Computed properties of V5Mn6Ge (Cmmm)

The starting structure is a calculated one from the Alexandria database (agm006136260).

Structure relaxed by r2SCAN in a DFT program. Relaxed separately: PBEsol and the machine-learned potential PET-OMat-S.

Computing times, on virtual CPUs of a shared AMD EPYC server
Method | k-points | One run
r2SCAN | 8×8×6 | 2 min on 4 CPUs
PBEsol | 8×8×6 | 85 s on 2 CPUs
r2SCAN+rVV10 | 8×8×6 | 1.8 min on 2 CPUs
PET-OMat-S | n/a | under 1 s on 1 CPU
PBEsol+DMFT (w2dynamics) | 8×6×8 | not given
One run is the wall time to compute the 12-atom cell from scratch, at fixed geometry with those k-points, plus any analysis of its bands, orbitals and charges, which differs between methods. DMFT's k-points and times are for primitive cells, which can have fewer atoms, and one run covers its bands and all the iterations of its loop.

r2SCAN tends to overstate a metal's moments. The formation energy's elemental references include antiferromagnetic fcc Mn. The density of states is a broadened average over interpolated bands, and can be 20% or more from the value at the Fermi level itself. The spins were started parallel, and another order may lie lower.

data_V5Mn6Ge
_symmetry_space_group_name_H-M 'Cmmm'
_symmetry_Int_Tables_number 65
_cell_length_a 4.238
_cell_length_b 12.723
_cell_length_c 6.006
_cell_angle_alpha 90
_cell_angle_beta 90
_cell_angle_gamma 90
loop_
_atom_site_label
_atom_site_fract_x
_atom_site_fract_y
_atom_site_fract_z
V1 0 0 0
V2 0 0.3335 0
V3 0 0.3367 0.5
Mn1 0 0.5 0.2429
Mn2 0 0.1682 0.248
Ge1 0 0 0.5

At 0 K, PBEsol finds no imaginary vibration at the zone centre.

Formation energy (eV/atom): PBEsol gives −0.336, PET-OMat-S gives −0.310
Spin moment per atom (μB): PBEsol gives 0.06
Volume per atom (Å³): PBEsol gives 11.46, PET-OMat-S gives 11.91
Bulk modulus (GPa): PBEsol gives 254, PET-OMat-S gives 198
Density of states within 0.4 eV of E_F (states/eV per atom): PBEsol gives 0.63
Shear modulus (GPa): PBEsol gives 123, PET-OMat-S gives 111
Debye temperature from elasticity (K): PBEsol gives 580, PET-OMat-S gives 552
Highest phonon at Γ (cm⁻¹): PBEsol gives 368, PET-OMat-S gives 348

The hybrid HSE06 in a DFT program has no result, as its electronic state failed the program's own checks. Dynamical mean-field theory (PBEsol+DMFT in w2dynamics; U = 6 eV and J = 0.76 eV on Mn d; U = 4.9 eV and J = 0.64 eV on V d) describes the paramagnet at 600 K. Such results depend on U and J. The paramagnet is a Fermi liquid. It has a mass enhancement of 1.6 and no large unscreened d moment.